Relaxed structures: YPdGe2

Films of YPdGe2 were cut with (010) or (110) faces. Each has the bulk's composition, and bare surfaces. Indices refer to the conventional cell of the ordered crystal (P21/m). The in-plane lattice was held at the bulk's, and all atoms relaxed.

YPdGe2 (started in P21/m), relaxed in PBEsol (doubtful: it relaxed to a cell whose proportions differ from the given one's by over 8%):
{"group": "Cmcm", "cell": {"a": 3.975, "b": 17.915, "c": 4.261}, "sites": [["Ge", "4c", 0, 0.2548, 0.25], ["Ge", "4c", 0, 0.4655, 0.75], ["Pd", "4c", 0, 0.3316, 0.75], ["Y", "4c", 0, 0.1017, 0.75]]}

YPdGe2 (P21/m), relaxed in r2SCAN+D3(BJ)-ATM:
{"group": "P2_1/m", "cell": {"a": 4.01, "b": 4.237, "c": 9.241, "beta": 102.55}, "sites": [["Ge", "2e", 0.2539, 0.75, 0.5074], ["Ge", "2e", 0.4655, 0.25, 0.9305], ["Pd", "2e", 0.3316, 0.25, 0.6635], ["Y", "2e", 0.1011, 0.25, 0.2023]]}

The (010) surface of YPdGe2 (P21/m), 8.5 Å film, relaxed in r2SCAN:
16
Lattice="9.2306 -0.0383 0 -0.8661 3.9409 0 0 0 19.3986" pbc="T T F"
Pd 5.885 1.296 6.48
Ge 8.37 1.835 6.469
Ge 3.825 2.907 6.452
Y 1.928 0.426 6.762
Ge 4.482 0.985 8.478
Y 6.585 3.513 8.483
Ge 0.2 2.115 8.661
Pd 2.592 2.635 8.79
Pd 5.772 1.267 10.609
Ge 8.165 1.787 10.738
Y 1.779 0.389 10.916
Ge 3.882 2.918 10.921
Y 6.437 3.477 12.636
Ge 4.54 0.995 12.946
Ge -0.005 2.067 12.93
Pd 2.479 2.607 12.918

The (010) surface of YPdGe2 (P21/m), 8.5 Å film, relaxed in PBEsol:
16
Lattice="9.1863 -0.0147 0 -0.8521 3.88 0 0 0 19.3986" pbc="T T F"
Pd 5.832 1.282 6.511
Ge 8.295 1.822 6.452
Ge 3.814 2.873 6.456
Y 1.913 0.424 6.783
Ge 4.455 0.98 8.538
Y 6.567 3.479 8.521
Ge 0.177 2.078 8.645
Pd 2.552 2.596 8.768
Pd 5.782 1.269 10.631
Ge 8.157 1.788 10.754
Y 1.768 0.387 10.878
Ge 3.879 2.885 10.86
Y 6.422 3.442 12.616
Ge 4.521 0.992 12.942
Ge 0.04 2.044 12.946
Pd 2.503 2.583 12.887

The (010) surface of YPdGe2 (P21/m), 8.5 Å film, relaxed in r2SCAN+D3(BJ)-ATM:
16
Lattice="9.2104 -0.0339 0 -0.8624 3.9231 0 0 0 19.3986" pbc="T T F"
Pd 5.872 1.292 6.485
Ge 8.349 1.831 6.474
Ge 3.816 2.895 6.458
Y 1.921 0.424 6.766
Ge 4.473 0.983 8.485
Y 6.574 3.501 8.492
Ge 0.197 2.104 8.662
Pd 2.583 2.624 8.792
Pd 5.765 1.265 10.607
Ge 8.151 1.785 10.737
Y 1.774 0.388 10.906
Ge 3.875 2.906 10.913
Y 6.427 3.466 12.633
Ge 4.532 0.994 12.94
Ge -0.001 2.058 12.925
Pd 2.476 2.597 12.913

The (110) surface of YPdGe2 (P21/m), 8.6 Å film, relaxed in r2SCAN:
24
Lattice="9.2306 -0.0256 0 -0.866 5.8069 0 0 0 21.1212" pbc="T T F"
Pd 3.477 0.337 6.865
Ge 0.268 5.582 6.92
Y 1.899 3.016 7.022
Ge 4.864 2.31 7.448
Ge 4.437 4.689 7.634
Ge 8.973 1.159 8.329
Pd 6.574 0.86 8.566
Y 7.368 3.938 8.62
Pd 3.421 3.162 9.586
Y 2.767 0.101 9.704
Ge 1.059 2.739 9.842
Ge 4.796 5.05 10.517
Ge 5.265 1.884 10.604
Ge -0.228 4.221 11.279
Y 8.161 1.026 11.417
Pd 6.64 3.772 11.536
Y 2.693 2.996 12.501
Pd 4.353 0.267 12.555
Ge 1.088 5.775 12.793
Ge 5.624 2.245 13.487
Ge 5.197 4.624 13.674
Y 8.162 3.918 14.099
Ge 0.563 1.378 14.201
Pd 7.45 0.79 14.257

The (110) surface of YPdGe2 (P21/m), 8.6 Å film, relaxed in PBEsol:
24
Lattice="9.1863 -0.0099 0 -0.8521 5.7593 0 0 0 21.1212" pbc="T T F"
Pd 3.409 0.272 6.83
Ge 0.24 5.404 7.024
Y 1.849 2.917 7.056
Ge 4.8 2.174 7.569
Ge 4.415 4.6 7.587
Ge 8.823 1.22 8.158
Pd 6.51 0.737 8.712
Y 7.377 3.867 8.662
Pd 3.327 3.15 9.563
Y 2.777 0.098 9.668
Ge 0.994 2.601 9.897
Ge 5.248 1.97 10.569
Ge 4.777 4.926 10.552
Ge -0.156 4.305 11.224
Y 8.1 1.038 11.453
Pd 6.698 3.746 11.558
Pd 4.367 0.4 12.409
Y 2.648 3.029 12.459
Ge 1.202 5.676 12.964
Ge 5.61 2.296 13.534
Ge 5.225 4.722 13.552
Ge 0.599 1.502 14.097
Y 8.176 3.978 14.065
Pd 7.468 0.865 14.291

The (110) surface of YPdGe2 (P21/m), 8.6 Å film, relaxed in r2SCAN+D3(BJ)-ATM:
24
Lattice="9.2103 -0.0227 0 -0.8623 5.7834 0 0 0 21.1212" pbc="T T F"
Pd 3.465 0.338 6.867
Ge 0.264 5.55 6.932
Y 1.89 3.002 7.026
Ge 4.858 2.299 7.453
Ge 4.43 4.675 7.641
Ge 8.954 1.16 8.336
Pd 6.561 0.859 8.588
Y 7.358 3.924 8.626
Pd 3.411 3.149 9.584
Y 2.754 0.1 9.705
Ge 1.057 2.724 9.847
Ge 4.789 5.027 10.513
Ge 5.252 1.883 10.608
Ge -0.226 4.208 11.274
Y 8.15 1.026 11.416
Pd 6.63 3.76 11.537
Pd 4.343 0.267 12.533
Y 2.683 2.986 12.496
Ge 1.088 5.75 12.785
Ge 5.611 2.234 13.481
Ge 5.183 4.61 13.668
Y 8.152 3.907 14.096
Ge 0.567 1.382 14.189
Pd 7.438 0.788 14.255
